Relaxed structures: Mg2Zn4S3Se3

In Mg2Zn4S3Se3, one Se atom in 6 (site 3 of 3) was replaced by Cl or Br. All runs used one cell of 24 atoms, in which the atoms and the lattice relaxed.

Mg2Zn4S3Se3 (Pm), relaxed in r2SCAN (our DFT code):
{"group": "Pm", "cell": {"a": 6.893, "b": 3.976, "c": 9.716, "beta": 90.26}, "sites": [["Mg", "1a", 0.6511, 0, 0.6706], ["Mg", "1b", 0.8231, 0.5, 0.3378], ["S", "1a", 0.3369, 0, 0.0821], ["S", "1a", 0.6557, 0, 0.4187], ["S", "1b", 0.4907, 0.5, 0.7593], ["Se", "1a", 0.0079, 0, 0.7483], ["Se", "1b", 0.1783, 0.5, 0.4145], ["Se", "1b", 0.8326, 0.5, 0.0759], ["Zn", "1a", 0.0134, 0, 0.0004], ["Zn", "1a", 0.3425, 0, 0.3247], ["Zn", "1b", 0.1789, 0.5, 0.6674], ["Zn", "1b", 0.489, 0.5, 0.0001]]}

Mg2Zn4S3Se3 (Pm), relaxed in PBEsol (our DFT code):
{"group": "Pm", "cell": {"a": 6.864, "b": 3.957, "c": 9.67, "beta": 90.33}, "sites": [["Mg", "1a", 0.6504, 0, 0.6712], ["Mg", "1b", 0.8233, 0.5, 0.3375], ["S", "1a", 0.337, 0, 0.0823], ["S", "1a", 0.6545, 0, 0.4186], ["S", "1b", 0.4893, 0.5, 0.7608], ["Se", "1a", 0.0088, 0, 0.748], ["Se", "1b", 0.1795, 0.5, 0.4146], ["Se", "1b", 0.833, 0.5, 0.0745], ["Zn", "1a", 0.0142, 0, 0.0001], ["Zn", "1a", 0.3424, 0, 0.3244], ["Zn", "1b", 0.1792, 0.5, 0.6671], ["Zn", "1b", 0.4885, 0.5, 0.001]]}

Mg2Zn4S3Se3 (Pm), relaxed in optB88-vdW (SIESTA):
{"group": "Pm", "cell": {"a": 6.989, "b": 4.038, "c": 9.853, "beta": 90.3}, "sites": [["Mg", "1a", 0.6508, 0, 0.6704], ["Mg", "1b", 0.8233, 0.5, 0.3385], ["S", "1a", 0.3373, 0, 0.0812], ["S", "1a", 0.658, 0, 0.4193], ["S", "1b", 0.4927, 0.5, 0.7577], ["Se", "1a", 0.0054, 0, 0.7485], ["Se", "1b", 0.1773, 0.5, 0.4137], ["Se", "1b", 0.8313, 0.5, 0.078], ["Zn", "1a", 0.0131, 0, 0.0018], ["Zn", "1a", 0.344, 0, 0.324], ["Zn", "1b", 0.1787, 0.5, 0.6677], ["Zn", "1b", 0.4881, 0.5, 0.9992]]}

Cl substituting for Se (site 3 of 3) in Mg2Zn4S3Se3 (Pm), 1 in 6, relaxed in r2SCAN (our DFT code):
24
Lattice="0 -7.9975 0 6.9642 -3.9988 -0.0215 -0.0307 3.9988 9.7038" pbc="T T T"
Zn 6.772 -11.859 -0.008
Zn 3.732 -9.997 0.025
Zn 6.772 -8.135 -0.008
S 3.538 -5.998 2.332
S 3.543 -1.999 2.345
Se 6.91 -7.987 2.41
Se 6.91 -4.009 2.41
Mg 2.419 -7.99 3.193
Zn 5.701 -5.998 3.195
Mg 2.419 -4.006 3.193
Zn 5.727 -1.999 3.223
Se 5.703 -5.998 5.655
S 2.373 -4.013 5.652
Se 5.729 -1.999 5.699
S 2.373 0.014 5.652
Mg 1.207 -1.999 6.386
Mg 1.22 -5.998 6.461
Zn 4.556 -4 6.514
Zn 4.556 0.001 6.514
S 4.568 -3.99 8.879
Se 1.148 -1.999 8.94
S 4.568 -0.009 8.879
Cl 1.161 1.999 8.913
Zn 3.526 -1.999 9.691

Cl substituting for Se (site 3 of 3) in Mg2Zn4S3Se3 (Pm), 1 in 6, relaxed in PBEsol (our DFT code):
24
Lattice="0 -7.9573 0 6.9303 -3.9786 -0.0258 -0.0367 3.9786 9.6577" pbc="T T T"
Zn 6.741 -11.806 -0.012
Zn 3.722 -9.947 0.015
Zn 6.741 -8.087 -0.012
S 3.527 -5.968 2.303
S 3.531 -1.989 2.32
Se 6.868 -7.947 2.396
Se 6.868 -3.989 2.396
Mg 2.408 -7.948 3.175
Zn 5.669 -5.968 3.177
Mg 2.408 -3.988 3.175
Zn 5.696 -1.989 3.197
Se 5.662 -5.968 5.622
S 2.363 -3.998 5.628
S 2.363 0.019 5.628
Se 5.689 -1.989 5.659
Mg 1.196 -1.989 6.35
Mg 1.204 -5.968 6.452
Zn 4.531 -3.979 6.479
Zn 4.531 0 6.479
S 4.542 -3.966 8.826
S 4.542 -0.013 8.826
Se 1.137 -1.989 8.904
Cl 1.139 1.989 8.912
Zn 3.507 -1.989 9.635

Cl substituting for Se (site 3 of 3) in Mg2Zn4S3Se3 (Pm), 1 in 6, relaxed in HSE06 (our DFT code):
24
Lattice="0 -8.0347 0 7.0002 -4.0174 -0.0224 -0.0319 4.0174 9.7362" pbc="T T T"
Zn 6.823 -11.937 -0.02
Zn 3.723 -10.043 0.011
Zn 6.823 -8.15 -0.02
Zn 3.569 -6.026 0.007
Se 6.95 -8.024 2.423
S 3.55 -6.026 2.363
Se 6.95 -4.028 2.423
S 3.551 -2.009 2.353
Mg 2.427 -8.032 3.207
Zn 5.736 -6.026 3.215
Mg 2.427 -4.02 3.207
Zn 5.755 -2.009 3.221
Se 5.738 -6.026 5.687
S 2.381 -4.026 5.666
Se 5.754 -2.009 5.712
S 2.381 0.009 5.666
Mg 1.216 -2.009 6.413
Mg 1.226 -6.026 6.453
Zn 4.576 -4.018 6.54
Zn 4.576 0.001 6.54
S 4.588 -4.006 8.918
S 4.588 -0.012 8.918
Cl 1.185 2.009 8.911
Se 1.156 -2.009 8.971

Cl substituting for Se (site 3 of 3) in Mg2Zn4S3Se3 (Pm), 1 in 6, relaxed in optB88-vdW (SIESTA):
24
Lattice="0 -8.1298 0 7.0607 -4.0649 -0.0237 -0.0337 4.0649 9.8677" pbc="T T T"
Zn 3.726 -10.162 0.021
Zn 3.618 -6.097 0.024
Se 7.026 -8.117 2.447
S 3.577 -6.097 2.405
Se 7.026 -4.078 2.447
S 3.575 -2.032 2.401
Mg 2.456 -8.126 3.254
Zn 5.79 -6.097 3.256
Mg 2.456 -4.069 3.254
Zn 5.809 -2.032 3.265
S 2.386 -4.073 5.742
S 2.386 0.008 5.742
Se 5.788 -6.097 5.762
Se 5.798 -2.032 5.791
Mg 1.222 -6.097 6.523
Mg 1.215 -2.032 6.505
Zn 4.61 -4.07 6.633
Zn 4.61 0.006 6.633
S 4.622 -4.051 9.037
S 4.622 -0.014 9.037
Cl 1.179 2.032 9.032
Se 1.182 -2.032 9.082
Zn 6.867 -8.043 9.828
Zn 6.867 -4.152 9.828

Br substituting for Se (site 3 of 3) in Mg2Zn4S3Se3 (Pm), 1 in 6, relaxed in r2SCAN (our DFT code):
24
Lattice="0 -8.0483 0 6.9736 -4.0241 -0.0222 -0.0318 4.0241 9.7396" pbc="T T T"
Zn 6.744 -11.852 0.026
Zn 6.744 -8.268 0.026
Zn 3.863 -10.06 0.061
S 3.539 -6.036 2.337
Se 6.91 -8.043 2.436
Se 6.91 -4.03 2.436
S 3.548 -2.012 2.368
Mg 2.423 -8.04 3.193
Zn 5.704 -6.036 3.21
Mg 2.423 -4.033 3.193
Zn 5.734 -2.012 3.244
Se 5.706 -6.036 5.676
S 2.376 -4.03 5.655
Se 5.715 -2.012 5.709
S 2.376 0.005 5.655
Mg 1.216 -6.036 6.387
Mg 1.209 -2.012 6.4
Zn 4.56 -4.031 6.532
Zn 4.56 0.007 6.532
S 4.569 -4.003 8.902
S 4.569 -0.021 8.902
Se 1.163 -2.012 8.963
Br 1.149 2.012 9
Zn 3.541 -2.012 9.723

Br substituting for Se (site 3 of 3) in Mg2Zn4S3Se3 (Pm), 1 in 6, relaxed in PBEsol (our DFT code):
24
Lattice="0 -7.9989 0 6.9451 -3.9994 -0.0295 -0.0419 3.9994 9.6923" pbc="T T T"
Zn 6.723 -11.801 0.017
Zn 3.818 -9.999 0.039
Zn 6.723 -8.197 0.017
S 3.532 -5.999 2.309
S 3.543 -2 2.335
Se 6.874 -7.993 2.421
Se 6.874 -4.005 2.421
Mg 2.415 -7.991 3.173
Zn 5.676 -5.999 3.189
Mg 2.415 -4.007 3.173
Zn 5.706 -2 3.221
Se 5.669 -5.999 5.64
S 2.371 -4.005 5.629
S 2.371 0.005 5.629
Se 5.675 -2 5.674
Mg 1.201 -5.999 6.358
Mg 1.194 -2 6.368
Zn 4.536 -4.008 6.5
Zn 4.536 0.008 6.5
S 4.542 -3.98 8.852
Se 1.145 -2 8.93
S 4.542 -0.02 8.852
Br 1.131 2 8.979
Zn 3.516 -2 9.669

Br substituting for Se (site 3 of 3) in Mg2Zn4S3Se3 (Pm), 1 in 6, relaxed in optB88-vdW (SIESTA):
24
Lattice="0 -8.1776 0 7.0752 -4.0888 -0.0259 -0.0368 4.0888 9.9107" pbc="T T T"
Zn 6.885 -12.111 -0.013
Zn 3.798 -10.222 0.046
Zn 6.885 -8.333 -0.013
Zn 3.643 -6.133 0.037
S 3.581 -6.133 2.422
S 3.586 -2.044 2.42
Se 7.031 -8.171 2.469
Se 7.031 -4.095 2.469
Mg 2.461 -8.176 3.257
Zn 5.801 -6.133 3.272
Mg 2.461 -4.09 3.257
Zn 5.819 -2.044 3.3
S 2.395 -4.085 5.748
S 2.395 -0.003 5.748
Se 5.8 -6.133 5.783
Se 5.788 -2.044 5.815
Mg 1.223 -6.133 6.433
Mg 1.218 -2.044 6.525
Zn 4.62 -4.104 6.658
Zn 4.62 0.015 6.658
S 4.625 -4.073 9.071
Se 1.196 -2.044 9.113
S 4.625 -0.015 9.071
Br 1.161 2.044 9.108
